Li3AgLu4S8 (P-3m1)

This crystal was derived from LiLuTe2 (P-3m1) by replacing 25% of the Li by Ag in an ordered pattern, then replacing Te by S.

We optimised the atoms and lattice with plane-wave r2SCAN in VASP, keeping the symmetry. We then ran the hybrid HSE06 (VASP) on the result. For comparison we relaxed it with PBEsol (VASP).

Computing times, on virtual CPUs of a shared AMD EPYC server
Method | k-points | One run
r2SCAN (VASP) | 4×4×4 | not given
PBEsol (VASP) | 4×4×4 | not given
SCAN (GPAW) | 4×4×4 | 12 min on 8 CPUs
HSE06 (VASP) | 2×2×2 | not given
r2SCANh (VASP) | 2×2×2 | not given
One run is the wall time to compute the 16-atom cell from scratch, at fixed geometry with those k-points, plus any analysis of its bands, orbitals and charges, which differs between methods.

The formation energy's elemental references include the S8 molecule. Optical values are for the mean permittivity over polarisations, from direct transitions, broadened by 0.1 eV or more, and lack excitons, local fields and phonons. They have a k-mesh of their own (6×6×6), which can leave them a few per cent off. For HSE06 they come from the transitions of r2SCAN, all moved by the difference between the direct gaps, which can jump by a few tenths of an eV where that gap changes its k-point or its bands. The onset of absorption is not the band gap. In tests on known crystals, it was typically 23% too low in PBEsol and 8% too low in r2SCAN, but 9% too high with the hybrid HSE06. In tests on transparent crystals, the index at 589 nm was typically 11% too high in PBEsol and 6% too high in r2SCAN, and 3 or 4% off with the hybrid HSE06.

The crystal is trigonal (P-3m1). Its primitive cell in POSCAR format:
Li3AgLu4S8
1.0
0 0 6.4101
7.5821 0 0
-3.7911 6.5663 0
Ag Li S Lu
1 3 8 4
Direct
0 0 0
0 0 0.5
0 0.5 0
0 0.5 0.5
0.2597 0.1685 0.3371
0.2597 0.1685 0.8315
0.2552 0.6667 0.3333
0.2597 0.6629 0.8315
0.7403 0.3371 0.1685
0.7448 0.3333 0.6667
0.7403 0.8315 0.1685
0.7403 0.8315 0.6629
0.5 0 0
0.5 0 0.5
0.5 0.5 0
0.5 0.5 0.5

At 0 K, the machine-learned potential PET-OMat-S finds no imaginary vibration in a supercell of 32 atoms.

Property | r2SCAN | HSE06 | PBEsol
Band gap (eV) | 1.88 | 2.53 | 1.22
Formation energy (eV/atom) | −1.921 | n/a | −1.697
Volume per atom (Å³) | 19.95 | n/a | 19.19
Onset of strong absorption (10 per μm), in eV | 2.96 | 3.51 | 2.35
Reflectance at 589 nm (%) | 22.3 | 19.4 | 29.0
Refractive index at 589 nm | 2.79 | 2.57 | 3.31

In r2SCAN the gap is direct; the valence edge is mainly S p and Ag d; the conduction edge is mainly Lu d.